Relaxed structures: YAu2Ga2

Films of YAu2Ga2 with (100) faces were cut to different thicknesses. Each has the bulk's composition, and bare surfaces. Indices refer to the conventional cell of the ordered crystal (I4/mmm). The in-plane lattice was held at the bulk's, and all atoms relaxed.

YAu2Ga2 (I4/mmm), relaxed in r2SCAN:
{"group": "I4/mmm", "cell": {"a": 4.025, "c": 12.159}, "sites": [["Au", "4e", 0, 0, 0.3888], ["Ga", "4d", 0, 0.5, 0.25], ["Y", "2a", 0, 0, 0]]}

YAu2Ga2 (I4/mmm), relaxed in PBEsol:
{"group": "I4/mmm", "cell": {"a": 3.987, "c": 12.163}, "sites": [["Au", "4e", 0, 0, 0.3898], ["Ga", "4d", 0, 0.5, 0.25], ["Y", "2a", 0, 0, 0]]}

YAu2Ga2 (I4/mmm), relaxed in r2SCAN+SOC:
{"group": "I4/mmm", "cell": {"a": 4.025, "c": 12.079}, "sites": [["Au", "4e", 0, 0, 0.3884], ["Ga", "4d", 0, 0.5, 0.25], ["Y", "2a", 0, 0, 0]]}

The (100) surface of YAu2Ga2 (I4/mmm), 4.0 Å film, relaxed in r2SCAN:
10
Lattice="12.159 0 0 0 4.025 0 0 0 14.9875" pbc="T T F"
Ga 3.586 0 6.16
Ga 8.573 0 6.16
Au 1.821 2.012 6.355
Au 10.338 2.012 6.355
Y 6.08 2.012 7.296
Y 0 0 7.691
Au 4.259 0 8.632
Au 7.9 0 8.632
Ga 2.493 2.012 8.827
Ga 9.666 2.012 8.827

The (100) surface of YAu2Ga2 (I4/mmm), 4.0 Å film, relaxed in PBEsol:
10
Lattice="12.1632 0 0 0 3.9867 0 0 0 14.9875" pbc="T T F"
Ga 3.481 0 6.184
Ga 8.682 0 6.184
Au 1.672 1.993 6.409
Au 10.491 1.993 6.409
Y 6.082 1.993 7.147
Y 0 0 7.841
Au 4.41 0 8.578
Au 7.753 0 8.578
Ga 2.601 1.993 8.803
Ga 9.563 1.993 8.803

The (100) surface of YAu2Ga2 (I4/mmm), 4.0 Å film, relaxed in r2SCAN+SOC:
10
Lattice="12.0864 0 0 0 4.024 0 0 0 14.9875" pbc="T T F"
Ga 3.523 0 6.163
Ga 8.563 0 6.163
Au 1.787 2.012 6.372
Au 10.299 2.012 6.372
Y 6.043 2.012 7.268
Y 0 0 7.719
Au 4.256 0 8.616
Au 7.831 0 8.616
Ga 2.52 2.012 8.825
Ga 9.566 2.012 8.825

The (100) surface of YAu2Ga2 (I4/mmm), 6.0 Å film, relaxed in r2SCAN:
15
Lattice="12.159 0 0 0 4.025 0 0 0 16.9749" pbc="T T F"
Ga 3.073 0 6.367
Ga 9.086 0 6.367
Au 1.362 2.012 6.624
Au 10.797 2.012 6.624
Y 6.08 2.012 6.76
Y 0 0 8.487
Au 4.719 0 8.487
Au 7.44 0 8.487
Ga 3.142 2.012 8.487
Ga 9.017 2.012 8.487
Y 6.08 2.012 10.214
Au 1.362 2.012 10.351
Au 10.797 2.012 10.351
Ga 3.073 0 10.608
Ga 9.086 0 10.608

The (100) surface of YAu2Ga2 (I4/mmm), 6.0 Å film, relaxed in PBEsol:
15
Lattice="12.1632 0 0 0 3.9867 0 0 0 16.9749" pbc="T T F"
Ga 3.063 0 6.366
Ga 9.1 0 6.366
Au 1.347 1.993 6.623
Au 10.816 1.993 6.623
Y 6.082 1.993 6.77
Y 0 0 8.487
Au 4.728 0 8.487
Au 7.435 0 8.487
Ga 3.113 1.993 8.487
Ga 9.05 1.993 8.487
Y 6.082 1.993 10.205
Au 1.347 1.993 10.352
Au 10.816 1.993 10.352
Ga 3.063 0 10.609
Ga 9.1 0 10.609

The (100) surface of YAu2Ga2 (I4/mmm), 6.0 Å film, relaxed in r2SCAN+SOC:
15
Lattice="12.0864 0 0 0 4.024 0 0 0 16.9749" pbc="T T F"
Ga 3.043 0 6.361
Ga 9.043 0 6.361
Au 1.357 2.012 6.618
Au 10.73 2.012 6.618
Y 6.043 2.012 6.763
Y 0 0 8.487
Au 4.685 0 8.487
Au 7.401 0 8.487
Ga 3.115 2.012 8.487
Ga 8.971 2.012 8.487
Y 6.043 2.012 10.212
Au 1.357 2.012 10.357
Au 10.73 2.012 10.357
Ga 3.043 0 10.614
Ga 9.043 0 10.614

The (100) surface of YAu2Ga2 (I4/mmm), 7.9 Å film, relaxed in r2SCAN:
20
Lattice="12.159 0 0 0 4.025 0 0 0 18.9624" pbc="T T F"
Ga 3.15 0 6.245
Ga 9.009 0 6.245
Au 1.414 2.012 6.514
Au 10.745 2.012 6.514
Y 6.08 2.012 6.835
Y 0 0 8.314
Au 4.705 0 8.499
Au 7.454 0 8.499
Ga 3.079 2.012 8.485
Ga 9.081 2.012 8.485
Ga 3.001 0 10.477
Ga 9.158 0 10.477
Au 1.375 2.012 10.463
Au 10.784 2.012 10.463
Y 6.08 2.012 10.648
Y 0 0 12.127
Au 4.665 0 12.449
Au 7.494 0 12.449
Ga 2.93 2.012 12.718
Ga 9.229 2.012 12.718

The (100) surface of YAu2Ga2 (I4/mmm), 7.9 Å film, relaxed in PBEsol:
20
Lattice="12.1632 0 0 0 3.9867 0 0 0 18.9624" pbc="T T F"
Ga 3.157 0 6.286
Ga 9.006 0 6.286
Au 1.391 1.993 6.521
Au 10.772 1.993 6.521
Y 6.082 1.993 6.868
Y 0 0 8.304
Au 4.724 0 8.538
Au 7.439 0 8.538
Ga 3.072 1.993 8.466
Ga 9.091 1.993 8.466
Au 1.358 1.993 10.424
Au 10.805 1.993 10.424
Ga 3.01 0 10.497
Ga 9.153 0 10.497
Y 6.082 1.993 10.658
Y 0 0 12.094
Au 4.69 0 12.442
Au 7.473 0 12.442
Ga 2.924 1.993 12.677
Ga 9.239 1.993 12.677

The (100) surface of YAu2Ga2 (I4/mmm), 7.9 Å film, relaxed in r2SCAN+SOC:
20
Lattice="12.0864 0 0 0 4.024 0 0 0 18.9624" pbc="T T F"
Ga 3.099 0 6.255
Ga 8.987 0 6.255
Au 1.402 2.012 6.525
Au 10.684 2.012 6.525
Y 6.043 2.012 6.834
Y 0 0 8.33
Au 4.673 0 8.484
Au 7.414 0 8.484
Ga 3.056 2.012 8.493
Ga 9.031 2.012 8.493
Ga 2.988 0 10.469
Ga 9.099 0 10.469
Au 1.371 2.012 10.478
Au 10.716 2.012 10.478
Y 6.043 2.012 10.633
Y 0 0 12.129
Au 4.641 0 12.437
Au 7.445 0 12.437
Ga 2.944 2.012 12.707
Ga 9.142 2.012 12.707
